Relaxed structures: K7TaAs4

One point defect at a time was put into K7TaAs4: As vacancy (8-fold site); As vacancy (6-fold site). The perfect cell has 24 atoms. Its lattice was held, and the atoms relaxed.

K7TaAs4 (Pmn21), relaxed in HSE06:
{"group": "Pmn2_1", "cell": {"a": 10.283, "b": 9.19, "c": 8.368}, "sites": [["As", "2a", 0, 0.4121, 0.79], ["As", "2a", 0, 0.6845, 0.1651], ["As", "4b", 0.2015, 0.8064, 0.7735], ["K", "2a", 0, 0.0368, 0.9915], ["K", "2a", 0, 0.3409, 0.2036], ["K", "2a", 0, 0.8939, 0.4761], ["K", "4b", 0.2107, 0.5338, 0.495], ["K", "4b", 0.2164, 0.1666, 0.6579], ["Ta", "2a", 0, 0.6746, 0.8688]]}

A neutral As vacancy (8-fold site) in K7TaAs4 (Pmn21), 24-atom cell, spin-polarized, relaxed in HSE06:
23
Lattice="0 0 -8.3683 0 -9.1902 0 -10.2835 0 0" pbc="T T T"
K 0 -0.565 -8.367
K -7.462 -4.299 -8.35
K -2.821 -4.299 -8.35
K -5.142 -0.998 -8.083
Ta 0 -6.566 -7.355
As -8.146 -7.419 -6.452
As -2.138 -7.419 -6.452
K -5.142 -6.035 -5.993
As -5.142 -2.904 -5.474
K -8.009 -1.437 -5.423
K -2.274 -1.437 -5.423
K -8.027 -4.918 -4.14
K -2.257 -4.918 -4.14
K -5.142 -8.828 -4.041
K 0 -8.123 -3.95
Ta -5.142 -2.999 -2.989
As -5.142 -5.422 -2.348
K 0 -2.966 -2.28
As -7.197 -1.78 -2.195
As -3.087 -1.78 -2.195
As 0 -6.048 -1.38
K -7.39 -7.677 -1.317
K -2.893 -7.677 -1.317

A neutral As vacancy (8-fold site) in K7TaAs4 (Pmn21), 24-atom cell, spin-polarized, relaxed in PBEsol:
23
Lattice="0 0 -8.2478 0 -9.088 0 -10.1594 0 0" pbc="T T T"
K -7.351 -4.243 -8.218
K -2.809 -4.243 -8.218
K -5.08 -0.952 -7.974
Ta 0 -6.442 -7.209
As -8.041 -7.357 -6.351
As -2.118 -7.357 -6.351
K -5.08 -5.983 -5.907
As -5.08 -2.882 -5.427
K -7.933 -1.452 -5.369
K -2.226 -1.452 -5.369
K -7.928 -4.873 -4.062
K -2.231 -4.873 -4.062
K -5.08 -8.749 -4.004
K 0 -8.048 -3.875
Ta -5.08 -2.969 -2.945
As -5.08 -5.388 -2.31
K 0 -2.926 -2.215
As -7.134 -1.75 -2.168
As -3.025 -1.75 -2.168
As 0 -5.962 -1.353
K -7.301 -7.594 -1.308
K -2.859 -7.594 -1.308
K 0 -0.492 -0.035

A neutral As vacancy (8-fold site) in K7TaAs4 (Pmn21), 24-atom cell, spin-polarized, relaxed in r2SCAN:
23
Lattice="0 0 -8.3154 0 -9.1504 0 -10.2371 0 0" pbc="T T T"
K -7.409 -4.286 -8.277
K -2.828 -4.286 -8.277
K -5.119 -0.913 -8.024
Ta 0 -6.549 -7.303
As -8.093 -7.398 -6.401
As -2.144 -7.398 -6.401
K -5.119 -6.006 -5.926
As -5.119 -2.885 -5.456
K -7.982 -1.44 -5.411
K -2.255 -1.44 -5.411
K -8.009 -4.89 -4.102
K -2.228 -4.89 -4.102
K -5.119 -8.773 -4.045
K 0 -8.154 -3.916
Ta -5.119 -2.973 -2.97
As -5.119 -5.396 -2.331
K 0 -2.972 -2.239
As -7.179 -1.758 -2.177
As -3.058 -1.758 -2.177
As 0 -6.039 -1.383
K -7.351 -7.641 -1.322
K -2.886 -7.641 -1.322
K 0 -0.568 -0.038

A neutral As vacancy (6-fold site) in K7TaAs4 (Pmn21), 24-atom cell, spin-polarized, relaxed in HSE06:
23
Lattice="0 0 -8.3683 0 -9.1902 0 -10.2835 0 0" pbc="T T T"
K 0 -0.484 -8.302
K -7.191 -4.197 -8.229
K -3.092 -4.197 -8.229
K -5.142 -0.808 -8.147
Ta 0 -6.189 -6.894
As 0 -3.724 -6.739
As -8.159 -7.438 -6.564
As -2.124 -7.438 -6.564
K -5.142 -6.14 -5.903
As -5.142 -2.916 -5.554
K -8.043 -1.482 -5.457
K -2.241 -1.482 -5.457
K -7.994 -4.824 -4.331
K -2.29 -4.824 -4.331
K -5.142 -8.869 -3.966
K 0 -8.219 -4.032
Ta -5.142 -3.03 -3.05
As -5.142 -5.459 -2.415
As -7.208 -1.836 -2.24
As -3.076 -1.836 -2.24
K 0 -3.506 -1.757
K -7.586 -7.553 -1.406
K -2.698 -7.553 -1.406

A neutral As vacancy (6-fold site) in K7TaAs4 (Pmn21), 24-atom cell, spin-polarized, relaxed in PBEsol:
23
Lattice="0 0 -8.2478 0 -9.088 0 -10.1594 0 0" pbc="T T T"
K 0 -0.515 -8.17
K -7.1 -4.141 -8.114
K -3.059 -4.141 -8.114
K -5.08 -0.789 -8.008
Ta 0 -6.152 -6.858
As 0 -3.701 -6.706
As -8.052 -7.368 -6.438
As -2.107 -7.368 -6.438
K -5.08 -6.075 -5.827
As -5.08 -2.887 -5.481
K -7.967 -1.473 -5.374
K -2.192 -1.473 -5.374
K -7.882 -4.744 -4.284
K -2.277 -4.744 -4.284
K -5.08 -8.788 -3.931
K 0 -8.115 -3.919
Ta -5.08 -2.994 -2.98
As -5.08 -5.429 -2.37
As -7.14 -1.793 -2.183
As -3.02 -1.793 -2.183
K 0 -3.381 -1.799
K -7.472 -7.493 -1.373
K -2.687 -7.493 -1.373

A neutral As vacancy (6-fold site) in K7TaAs4 (Pmn21), 24-atom cell, spin-polarized, relaxed in r2SCAN:
23
Lattice="0 0 -8.3154 0 -9.1504 0 -10.2371 0 0" pbc="T T T"
K 0 -0.507 -8.282
K -7.158 -4.178 -8.171
K -3.079 -4.178 -8.171
K -5.119 -0.721 -8.084
Ta 0 -6.186 -6.818
As 0 -3.716 -6.686
As -8.102 -7.432 -6.508
As -2.135 -7.432 -6.508
K -5.119 -6.099 -5.864
As -5.119 -2.896 -5.525
K -8.007 -1.486 -5.45
K -2.23 -1.486 -5.45
K -7.964 -4.806 -4.288
K -2.273 -4.806 -4.288
K -5.119 -8.799 -3.98
K 0 -8.281 -4.005
Ta -5.119 -2.989 -3.024
As -5.119 -5.418 -2.384
As -7.197 -1.794 -2.223
As -3.04 -1.794 -2.223
K 0 -3.526 -1.743
K -7.564 -7.513 -1.41
K -2.673 -7.513 -1.41
